Relaxed structures: CsCaF3

In CsCaF3, every Cs atom was replaced by K, Rb or Tl. Each began in the structure of CsCaF3, and the atoms and the lattice relaxed within its symmetry.

CsCaF3 (Pm-3m), relaxed in LDA (GPAW):
{"group": "Pm-3m", "cell": {"a": 4.412}, "sites": [["Ca", "1b", 0.5, 0.5, 0.5], ["Cs", "1a", 0, 0, 0], ["F", "3c", 0, 0.5, 0.5]]}

KCaF3 (Pm-3m), unstable to distortion according to a learned potential, relaxed in LDA (GPAW):
{"group": "Pm-3m", "cell": {"a": 4.325}, "sites": [["Ca", "1b", 0.5, 0.5, 0.5], ["F", "3c", 0, 0.5, 0.5], ["K", "1a", 0, 0, 0]]}

RbCaF3 (Pm-3m), relaxed in LDA (GPAW):
{"group": "Pm-3m", "cell": {"a": 4.353}, "sites": [["Ca", "1b", 0.5, 0.5, 0.5], ["F", "3c", 0, 0.5, 0.5], ["Rb", "1a", 0, 0, 0]]}

TlCaF3 (Pm-3m), unstable to distortion according to a learned potential, relaxed in r2SCAN (VASP):
{"group": "Pm-3m", "cell": {"a": 4.452}, "sites": [["Ca", "1b", 0.5, 0.5, 0.5], ["F", "3c", 0, 0.5, 0.5], ["Tl", "1a", 0, 0, 0]]}

TlCaF3 (Pm-3m), unstable to distortion according to a learned potential, relaxed in PBEsol (VASP):
{"group": "Pm-3m", "cell": {"a": 4.428}, "sites": [["Ca", "1b", 0.5, 0.5, 0.5], ["F", "3c", 0, 0.5, 0.5], ["Tl", "1a", 0, 0, 0]]}

TlCaF3 (Pm-3m), unstable to distortion according to a learned potential, relaxed in LDA (GPAW):
{"group": "Pm-3m", "cell": {"a": 4.345}, "sites": [["Ca", "1b", 0.5, 0.5, 0.5], ["F", "3c", 0, 0.5, 0.5], ["Tl", "1a", 0, 0, 0]]}

TlCaF3 (Pm-3m), held on the lattice of CsCaF3, relaxed in r2SCAN (VASP):
{"group": "Pm-3m", "cell": {"a": 4.526}, "sites": [["Ca", "1b", 0.5, 0.5, 0.5], ["F", "3c", 0, 0.5, 0.5], ["Tl", "1a", 0, 0, 0]]}

TlCaF3 (Pm-3m), held on the lattice of CsCaF3, relaxed in PBEsol (VASP):
{"group": "Pm-3m", "cell": {"a": 4.498}, "sites": [["Ca", "1b", 0.5, 0.5, 0.5], ["F", "3c", 0, 0.5, 0.5], ["Tl", "1a", 0, 0, 0]]}

TlCaF3 (Pm-3m), held on the lattice of CsCaF3, relaxed in LDA (GPAW):
{"group": "Pm-3m", "cell": {"a": 4.412}, "sites": [["Ca", "1b", 0.5, 0.5, 0.5], ["F", "3c", 0, 0.5, 0.5], ["Tl", "1a", 0, 0, 0]]}
